Sr3PdP4 (Immm)

The starting structure is a calculated one from the Alexandria database (agm006065195).

Method
The geometry is from r2SCAN (our DFT code, 500 eV cutoff) under symmetry constraints. Single-point runs followed with the hybrid HSE06 (our DFT code). Values from PBEsol (our DFT code) and the machine-learned potential SevenNet-0 follow a separate relaxation.

Computing times, on virtual CPUs of a shared AMD EPYC server
Method | k-points | One run
r2SCAN (our DFT code) | 8×8×8 | 80 s on 1 CPU
r2SCAN (VASP) | 8×8×8 | not given
PBEsol (our DFT code) | 8×8×8 | 57 s on 1 CPU
r2SCAN+SOC (our DFT code) | 8×8×8 | 94 s on 2 CPUs
OFR2 (VASP) | 8×8×8 | not given
HSE06 (our DFT code) | 8×8×8 | 47 s on 12 CPUs
HISS (our DFT code) | 8×8×8 | 44 s on 12 CPUs
SevenNet-0 | n/a | under 1 s on 1 CPU
One run is the wall time to compute the 8-atom cell from scratch, at fixed geometry with those k-points, plus any analysis of its bands, orbitals and charges, which differs between methods.

The formation energy's elemental references include orthorhombic P. HSE06 tends to make a metal's bands too wide and its moments too large, so a GGA is often nearer to measurement. The density of states is a broadened average over interpolated bands, and can be 20% or more from the value at the Fermi level itself.

Structure
data_Sr3PdP4
_symmetry_space_group_name_H-M 'Immm'
_symmetry_Int_Tables_number 71
_cell_length_a 4.677
_cell_length_b 5.511
_cell_length_c 15.261
_cell_angle_alpha 90
_cell_angle_beta 90
_cell_angle_gamma 90
loop_
_atom_site_label
_atom_site_fract_x
_atom_site_fract_y
_atom_site_fract_z
P1 0 0.2966 0.382
Sr1 0 0 0
Sr2 0 0.5 0.1901
Pd1 0 0 0.5

Stability
At 0 K, PBEsol finds no imaginary vibration at the zone centre, though SevenNet-0 finds it unstable, with imaginary vibration at the zone centre (down to 33i cm⁻¹).

Properties
Property | r2SCAN | HSE06 | PBEsol | SevenNet-0
Formation energy (eV/atom) | −1.080 | n/a | −0.968 | −0.965
Volume per atom (Å³) | 24.59 | n/a | 23.71 | 24.87
Bulk modulus (GPa) | n/a | n/a | 63 | 57
Density of states at E_F (states/eV per atom) | 0.21 | 0.07 | 0.27 | n/a
Highest phonon at Γ (cm⁻¹) | n/a | n/a | 420 | 387

It has no band gap in r2SCAN. It has none in HSE06 either.